Relaxed structures: InAlN2

The amount of C in InAlN2 was varied, by putting it in place of one N atom (site 2 of 8) in cells of 32 and 16 atoms. In each cell the atoms and the lattice relaxed.

InAlN2 (Pm), relaxed in r2SCAN (VASP):
{"group": "Pm", "cell": {"a": 7.864, "b": 3.297, "c": 7.93, "beta": 93.56}, "sites": [["Al", "1a", 0.9041, 0, 0.0732], ["Al", "1b", 0.163, 0.5, 0.8414], ["Al", "1b", 0.5861, 0.5, 0.9284], ["Al", "1b", 0.6706, 0.5, 0.3187], ["In", "1a", 0.3356, 0, 0.1545], ["In", "1a", 0.4221, 0, 0.596], ["In", "1a", 0.8332, 0, 0.6724], ["In", "1b", 0.0715, 0.5, 0.4074], ["N", "1a", 0.1198, 0, 0.9654], ["N", "1a", 0.2343, 0, 0.3931], ["N", "1a", 0.6549, 0, 0.4488], ["N", "1a", 0.7127, 0, 0.9087], ["N", "1b", 0.3929, 0.5, 0.7688], ["N", "1b", 0.5024, 0.5, 0.1418], ["N", "1b", 0.8779, 0.5, 0.2008], ["N", "1b", 0.9991, 0.5, 0.6606]]}

InAlN2 (Pm), relaxed in PBEsol (VASP):
{"group": "Pm", "cell": {"a": 7.86, "b": 3.298, "c": 7.918, "beta": 93.53}, "sites": [["Al", "1a", 0.9047, 0, 0.0737], ["Al", "1b", 0.1635, 0.5, 0.8413], ["Al", "1b", 0.5866, 0.5, 0.9278], ["Al", "1b", 0.6703, 0.5, 0.3199], ["In", "1a", 0.3355, 0, 0.1543], ["In", "1a", 0.4218, 0, 0.5955], ["In", "1a", 0.8329, 0, 0.6721], ["In", "1b", 0.0716, 0.5, 0.4074], ["N", "1a", 0.1206, 0, 0.9655], ["N", "1a", 0.2339, 0, 0.3929], ["N", "1a", 0.6542, 0, 0.45], ["N", "1a", 0.7133, 0, 0.9086], ["N", "1b", 0.3933, 0.5, 0.7675], ["N", "1b", 0.5016, 0.5, 0.1419], ["N", "1b", 0.878, 0.5, 0.2015], ["N", "1b", 0.9983, 0.5, 0.6601]]}

InAlN2 (Pm), relaxed in optPBE-vdW (VASP):
{"group": "Pm", "cell": {"a": 7.947, "b": 3.327, "c": 8.018, "beta": 93.44}, "sites": [["Al", "1a", 0.9042, 0, 0.073], ["Al", "1b", 0.1629, 0.5, 0.8416], ["Al", "1b", 0.5861, 0.5, 0.9283], ["Al", "1b", 0.6707, 0.5, 0.3185], ["In", "1a", 0.3354, 0, 0.1544], ["In", "1a", 0.4219, 0, 0.5958], ["In", "1a", 0.8326, 0, 0.672], ["In", "1b", 0.0711, 0.5, 0.4074], ["N", "1a", 0.1196, 0, 0.9652], ["N", "1a", 0.2342, 0, 0.3932], ["N", "1a", 0.6552, 0, 0.4479], ["N", "1a", 0.7128, 0, 0.9095], ["N", "1b", 0.3929, 0.5, 0.7698], ["N", "1b", 0.5031, 0.5, 0.1417], ["N", "1b", 0.8777, 0.5, 0.2004], ["N", "1b", 0.9995, 0.5, 0.6612]]}

C substituting for N (site 2 of 8) in InAlN2 (Pm), 6.25% C, spin-polarized, relaxed in r2SCAN (VASP):
32
Lattice="0 -6.5466 0 7.9845 0 0.0688 -0.5456 3.2733 7.8983" pbc="T T T"
C 5.245 -1.637 0.081
In 3.214 -4.91 0.574
In 3.185 -1.637 0.586
N 7.668 -3.285 1.03
N 7.668 0.011 1.03
Al 6.641 -4.91 1.35
Al 6.672 -1.637 1.4
N 2.994 -3.289 1.887
N 2.994 0.016 1.887
In 1.055 -3.284 2.675
In 1.055 0.011 2.675
N 5.93 -4.91 3.154
N 5.942 -1.637 3.193
In 4.526 -3.267 3.351
In 4.526 -0.006 3.351
N 0.853 -1.637 3.981
N 0.849 1.637 4.003
Al 7.102 -1.637 4.703
Al 7.092 1.637 4.696
N 3.223 -3.266 5.173
N 3.223 -0.007 5.173
Al 2.172 -1.637 5.307
Al 2.173 1.637 5.326
N 6.874 -3.267 5.698
N 6.874 -0.006 5.698
In 4.909 -3.291 6.567
In 4.909 0.018 6.567
N 1.133 -1.637 6.941
N 1.107 1.637 6.946
Al 0.084 -3.275 7.149
Al 0.084 0.002 7.149
N 4.737 -1.637 7.924

C substituting for N (site 2 of 8) in InAlN2 (Pm), 6.25% C, spin-polarized, relaxed in PBEsol (VASP):
32
Lattice="0 -6.5513 0 7.9683 0 0.076 -0.5372 3.2757 7.8885" pbc="T T T"
C 5.234 -1.638 0.074
In 3.207 -4.914 0.577
In 3.182 -1.638 0.584
N 7.655 -3.288 1.043
N 7.655 0.012 1.043
Al 6.627 -4.914 1.36
Al 6.655 -1.638 1.405
N 2.992 -3.288 1.882
N 2.992 0.013 1.882
In 1.053 -3.286 2.67
In 1.053 0.011 2.67
N 5.91 -4.914 3.161
N 5.92 -1.638 3.196
In 4.517 -3.269 3.35
In 4.517 -0.006 3.35
N 0.857 -1.638 3.97
N 0.855 1.638 3.993
Al 7.084 -1.638 4.707
Al 7.075 1.638 4.702
N 3.231 -3.268 5.163
N 3.231 -0.008 5.163
Al 2.182 -1.638 5.299
Al 2.185 1.638 5.32
N 6.863 -3.269 5.703
N 6.863 -0.006 5.703
In 4.899 -3.293 6.569
In 4.899 0.018 6.569
N 1.142 -1.638 6.935
N 1.115 1.638 6.939
Al 0.094 -3.277 7.145
Al 0.094 0.001 7.145
N 4.73 -1.638 7.917

C substituting for N (site 2 of 8) in InAlN2 (Pm), 6.25% C, spin-polarized, relaxed in optPBE-vdW (VASP):
32
Lattice="0 -6.6108 0 8.0708 0 0.0795 -0.5416 3.3054 7.9796" pbc="T T T"
C 5.307 -1.653 0.091
In 3.247 -4.958 0.584
In 3.224 -1.653 0.589
N 7.75 -3.317 1.048
N 7.75 0.011 1.048
Al 6.717 -4.958 1.375
Al 6.744 -1.653 1.42
N 3.031 -3.318 1.909
N 3.031 0.013 1.909
In 1.069 -3.315 2.701
In 1.069 0.01 2.701
N 6.006 -4.958 3.195
N 6.017 -1.653 3.232
In 4.578 -3.299 3.391
In 4.578 -0.006 3.391
N 0.867 -1.653 4.029
N 0.864 1.653 4.049
Al 7.182 -1.653 4.76
Al 7.174 1.653 4.754
N 3.256 -3.298 5.233
N 3.256 -0.007 5.233
Al 2.2 -1.653 5.366
Al 2.201 1.653 5.383
N 6.961 -3.299 5.766
N 6.961 -0.006 5.766
In 4.967 -3.324 6.641
In 4.967 0.019 6.641
N 1.15 -1.653 7.012
N 1.124 1.653 7.017
Al 0.094 -3.308 7.223
Al 0.094 0.002 7.223
N 4.801 -1.653 8.021

C substituting for N (site 2 of 8) in InAlN2 (Pm), 12.5% C, relaxed in r2SCAN (VASP):
16
Lattice="0 3.2612 0 -0.5161 0 7.936 8.0162 0 0.101" pbc="T T T"
C 5.284 1.631 0.09
In 3.19 1.631 0.585
N 7.733 0 1.088
Al 6.72 1.631 1.44
N 3.012 0 1.906
In 1.076 0 2.704
N 5.982 1.631 3.231
In 4.555 0 3.363
N 0.868 1.631 4.024
Al 7.139 1.631 4.759
N 3.249 0 5.178
Al 2.199 1.631 5.343
N 6.927 0 5.762
In 4.93 0 6.582
N 1.147 1.631 6.976
Al 0.107 0 7.187

C substituting for N (site 2 of 8) in InAlN2 (Pm), 12.5% C, relaxed in PBEsol (VASP):
16
Lattice="0 3.2599 0 -0.5147 0 7.9297 8.0034 0 0.1015" pbc="T T T"
C 5.273 1.63 0.084
In 3.189 1.63 0.583
N 7.721 0 1.093
Al 6.704 1.63 1.442
N 3.006 0 1.901
In 1.073 0 2.699
N 5.961 1.63 3.232
In 4.544 0 3.359
N 0.869 1.63 4.015
Al 7.122 1.63 4.76
N 3.255 0 5.17
Al 2.205 1.63 5.339
N 6.915 0 5.764
In 4.922 0 6.576
N 1.151 1.63 6.972
Al 0.109 0 7.187

C substituting for N (site 2 of 8) in InAlN2 (Pm), 12.5% C, relaxed in optPBE-vdW (VASP):
16
Lattice="0 3.2924 0 -0.5155 0 8.0174 8.1043 0 0.1084" pbc="T T T"
C 5.347 1.646 0.102
In 3.229 1.646 0.589
N 7.814 0 1.1
Al 6.793 1.646 1.458
N 3.047 0 1.928
In 1.089 0 2.729
N 6.057 1.646 3.269
In 4.607 0 3.403
N 0.88 1.646 4.07
Al 7.221 1.646 4.814
N 3.28 0 5.24
Al 2.225 1.646 5.401
N 7.015 0 5.827
In 4.989 0 6.652
N 1.162 1.646 7.047
Al 0.114 0 7.261
